Computed properties of Ca3Ag3P2Sb (P-6)

This crystal was built from Ca3Ag3P2As (P-6; itself made from CaAgP by substitution) by replacing As by Sb.

Structure relaxed by PBE in the program VASP. Relaxed separately: the machine-learned potential PET-OMat-S and r2SCAN+D3(BJ) (VASP).

Computing times, on virtual CPUs of a shared server
Method | k-points | One run
PBE (VASP) | 4×4×6 | 97 s on 1 CPU
r2SCAN+D3(BJ) (VASP) | 4×4×6 | 2.9 min on 2 CPUs
PET-OMat-S | n/a | under 1 s on 1 CPU
One run is the wall time to compute the 9-atom cell from scratch, at fixed geometry with those k-points, plus any analysis of its bands, orbitals and charges, which differs between methods.

The formation energy's elemental references include orthorhombic P.

data_Ca3Ag3P2Sb
_symmetry_space_group_name_H-M 'P-6'
_symmetry_Int_Tables_number 174
_cell_length_a 7.257
_cell_length_b 7.257
_cell_length_c 4.319
_cell_angle_alpha 90
_cell_angle_beta 90
_cell_angle_gamma 120
loop_
_atom_site_label
_atom_site_fract_x
_atom_site_fract_y
_atom_site_fract_z
P1 0 0 0.5
P2 0.3333 0.6667 0
Ca1 0.0156 0.605 0.5
Sb1 0.6667 0.3333 0
Ag1 0.0114 0.2502 0

Property | Method and value
Formation energy (eV/atom) | PBE gives −0.722, PET-OMat-S gives −0.708, r2SCAN+D3(BJ) gives −0.834
Volume per atom (Å³) | PBE gives 21.88, PET-OMat-S gives 21.96, r2SCAN+D3(BJ) gives 21.11
Bulk modulus (GPa) | PET-OMat-S gives 58
Highest TO phonon at Γ (cm⁻¹) | PBE gives 228, PET-OMat-S gives 225

It has no band gap in PBE.

At 0 K, PBE finds no imaginary vibration at the zone centre.